Relaxed structures: AuCu

Films of AuCu with (110) faces were cut to different thicknesses. Each has the bulk's composition, and bare surfaces. The in-plane lattice was held at the bulk's, and all atoms relaxed.

The (110) surface of AuCu (P4/mmm), 4.0 Å film, relaxed in PBE (VASP):
4
Lattice="3.7398 0 0 0 4.0058 0 0 0 15.0207" pbc="T T F"
Au 0 2.003 6.452
Cu 1.87 0 6.671
Cu 1.87 2.003 8.35
Au 0 0 8.569

The (110) surface of AuCu (P4/mmm), 6.1 Å film, relaxed in PBE (VASP):
6
Lattice="3.7398 0 0 0 4.0058 0 0 0 17.0414" pbc="T T F"
Au 0 2.003 6.488
Cu 1.87 0 6.616
Au 0 0 8.521
Cu 1.87 2.003 8.521
Cu 1.87 0 10.425
Au 0 2.003 10.553

The (110) surface of AuCu (P4/mmm), 8.1 Å film, relaxed in PBE (VASP):
8
Lattice="3.7398 0 0 0 4.0058 0 0 0 19.0621" pbc="T T F"
Au 0 2.003 6.496
Cu 1.87 0 6.622
Au 0 0 8.532
Cu 1.87 2.003 8.496
Au 0 2.003 10.53
Cu 1.87 0 10.566
Cu 1.87 2.003 12.44
Au 0 0 12.567

The (110) surface of AuCu (P4/mmm), 10.1 Å film, relaxed in PBE (VASP):
10
Lattice="3.7398 0 0 0 4.0058 0 0 0 21.0828" pbc="T T F"
Au 0 2.003 6.509
Cu 1.87 0 6.626
Au 0 0 8.538
Cu 1.87 2.003 8.492
Cu 1.87 0 10.541
Au 0 2.003 10.541
Au 0 0 12.545
Cu 1.87 2.003 12.591
Cu 1.87 0 14.457
Au 0 2.003 14.574
